Crystal record: TaNbMoP3 (P-6)

This crystal was modelled from TaWMoP3 (P-6; itself made from MoP by substitution) by replacing W by Nb.

We optimised the atoms and lattice with plane-wave PBEsol in VASP, keeping the symmetry. For comparison we relaxed it with the machine-learned potential PET-OMAD-S.

Computing times, on virtual CPUs of a shared server
Method | k-points | One run
PBEsol (VASP) | 8×8×12 | not given
r2SCAN (GPAW) | 8×8×12 | 2.6 min on 6 CPUs
PET-OMAD-S | n/a | under 1 s on 1 CPU
One run is the wall time to compute the 6-atom cell from scratch, at fixed geometry with those k-points, plus any analysis of its bands, orbitals and charges, which differs between methods.

The formation energy's elemental references include orthorhombic P. The plasma energy is the unscreened one, from the bands' slopes on the Fermi surface, which was sampled on a fine grid of its own, and not on the k-mesh. It is not the plasmon's energy, which is shifted by transitions between bands. Among metals that have been measured, Drude fits to optical data mostly come within 10% of such values for simple and noble metals. They are up to about 40% lower for transition metals and their compounds, and lower still for strongly correlated ones. The mean over directions is a root mean square. Spin-orbit coupling can matter with Ta: in tests on metals with 5d elements, it lowered the plasma energy by 5% typically and 17% at most. The product ρλ of resistivity and mean free path follows from the Fermi surface alone, which was sampled on a fine grid of its own, and not on the k-mesh. It assumes one mean free path λ for all electrons, and gives neither ρ nor λ by itself. The smaller it is, the less resistivity a thin film's or wire's surfaces add. As a guide to real films it is rough: among metals that have been measured, fits to resistivity against thickness match it for some, and are larger for most, at times tenfold. The mean over directions is a harmonic one. Spin-orbit coupling can matter with Ta: in tests on W and Pt, it raised ρλ by 10 to 25%.

Method | Formation energy (eV/atom) | Volume per atom (Å³) | Drude plasma energy (mean over directions), in eV | Resistivity times mean free path, ρλ (mean over directions), in 10⁻¹⁶ Ω m²
PBEsol | −0.947 | 15.05 | 3.88 | 15.1
PET-OMAD-S | −0.960 | 15.01 | n/a | n/a

It has no band gap in PBEsol, and the states at the Fermi level are mainly Mo d, Nb d and Ta d.

At 0 K, PET-OMAD-S finds no imaginary vibration in a supercell of 12 atoms.

The crystal is hexagonal (P-6). Its primitive cell in JSON:
{"lattice_angstrom": [[5.6545, 0.0, 0.0], [-2.8273, 4.897, 0.0], [0.0, 0.0, 3.2616]], "species": ["P", "P", "P", "Mo", "Ta", "Nb"], "fractional": [[0.3281, 0.3277, 0.5], [0.6723, 0.0004, 0.5], [0.9996, 0.6719, 0.5], [0.0, 0.0, 0.0], [0.3333, 0.6667, 0.0], [0.6667, 0.3333, 0.0]]}